VZrS2Se2 (C2/m)

VZrS2Se2 was built from HfZrS2Se2 (C2/m; itself made from HfSe2 by substitution) by replacing Hf by V.

How was it computed?
VASP relaxed the cell in r2SCAN+D3(BJ), with PBE PAW potentials (S, V_sv, Se, Zr_sv), a 500 eV cutoff, Gaussian smearing of 0.1 eV. That geometry also served for PBEsol+SOC (VASP). A copy was also relaxed with rev-vdW-DF2 (VASP) and BEEF-vdW (VASP).

Computing times, on virtual CPUs of a shared Intel Xeon server
Method | k-points | One run
r2SCAN+D3(BJ) (VASP) | 10×7×10 | 5.3 min on 12 CPUs
rev-vdW-DF2 (VASP) | 10×7×10 | 4 min on 8 CPUs
PBEsol+SOC (VASP) | 10×7×10 | 5 min on 8 CPUs
BEEF-vdW (VASP) | 10×7×10 | 3.4 min on 8 CPUs
One run is the wall time to compute the 6-atom cell from scratch, at fixed geometry with those k-points, plus any analysis of its bands, orbitals and charges, which differs between methods.

r2SCAN+D3(BJ) tends to overstate a metal's moments. The formation energy's elemental references include the S8 molecule. BEEF-vdW is a GGA with nonlocal correlation for dispersion forces, fitted with surface chemistry in mind. The density of states is a broadened average over interpolated bands, and can be 20% or more from the value at the Fermi level itself. The spins were started parallel, and another order may lie lower.

Where are the atoms?
The crystal is monoclinic (C2/m). Its primitive cell in POSCAR format:
VZrS2Se2
1.0
0 3.5361 0
-2.6383 0 5.5228
6.6599 -1.7681 0.1157
S Se Zr V
2 2 1 1
Direct
0.3878 0.7476 0.7756
0.6122 0.2524 0.2244
0.8651 0.198 0.7302
0.1349 0.802 0.2698
0.5 0.5 0
0 0 0

What does the calculation predict?
Property | r2SCAN+D3(BJ) | rev-vdW-DF2 | PBEsol+SOC | BEEF-vdW
Formation energy (eV/atom) | −1.258 | −1.115 | n/a | −1.049
Spin moment per atom (μB) | 0.18 | 0.17 | 0.18 | 0.18
Volume per atom (Å³) | 21.86 | 21.31 | n/a | 23.48
Density of states at E_F (states/eV per atom) | 0.35 | 0.56 | 0.62 | 0.51

It has no band gap in r2SCAN+D3(BJ). The hybrid HSE06+D3(BJ) in the program VASP has no result, as it failed a test of convergence.